Computed properties of Zr3MoCu2 (P4/mmm)

This crystal was derived from Zr3MoRh2 (P4/mmm) by replacing Rh by Cu.

How was it computed?
Structure relaxed by r2SCAN in our DFT code. Relaxed separately: PBEsol (our DFT code).

Computing times, on virtual CPUs of a shared AMD EPYC server
Method | k-points | One run
r2SCAN (our DFT code) | 11×11×4 | 32 s on 1 CPU
PBEsol (our DFT code) | 11×11×4 | 30 s on 1 CPU
mBEEF (VASP) | 11×11×4 | not given
TPSS (VASP) | 11×11×4 | not given
HSE06 (our DFT code) | 9×9×3 | 32 s on 4 CPUs
One run is the wall time to compute the 6-atom cell from scratch, at fixed geometry with those k-points, plus any analysis of its bands, orbitals and charges, which differs between methods.

The plasma energy is the unscreened one, from the bands' slopes on the Fermi surface, which was sampled on a fine grid of its own, and not on the k-mesh. It is not the plasmon's energy, which is shifted by transitions between bands. Among metals that have been measured, Drude fits to optical data mostly come within 10% of such values for simple and noble metals. They are up to about 40% lower for transition metals and their compounds, and lower still for strongly correlated ones. The mean over directions is a root mean square. The product ρλ of resistivity and mean free path follows from the Fermi surface alone, which was sampled on a fine grid of its own, and not on the k-mesh. It assumes one mean free path λ for all electrons, and gives neither ρ nor λ by itself. The smaller it is, the less resistivity a thin film's or wire's surfaces add. As a guide to real films it is rough: among metals that have been measured, fits to resistivity against thickness match it for some, and are larger for most, at times tenfold. The mean over directions is a harmonic one.

Where are the atoms?
The crystal is tetragonal (P4/mmm). Its primitive cell in JSON:
{"lattice_angstrom": [[3.308, 0.0, 0.0], [0.0, 3.308, 0.0], [0.0, 0.0, 9.7707]], "species": ["Zr", "Zr", "Zr", "Mo", "Cu", "Cu"], "fractional": [[0.0, 0.0, 0.0], [0.0, 0.0, 0.3355], [0.0, 0.0, 0.6645], [0.5, 0.5, 0.5], [0.5, 0.5, 0.1676], [0.5, 0.5, 0.8324]]}

What does the calculation predict?
Method | Formation energy (eV/atom) | Volume per atom (Å³) | Drude plasma energy (mean over directions), in eV | Resistivity times mean free path, ρλ (mean over directions), in 10⁻¹⁶ Ω m²
r2SCAN | −0.089 | 17.82 | 4.04 | 11.3
PBEsol | −0.100 | 17.31 | 3.91 | 11.6

It has no band gap in r2SCAN. It has none in HSE06 either.

What is known of its stability?
At 0 K, PBEsol finds an imaginary vibration in a supercell of 192 atoms, which may only come from too few k-points, though PBEsol in the program VASP finds no imaginary vibration at the zone centre.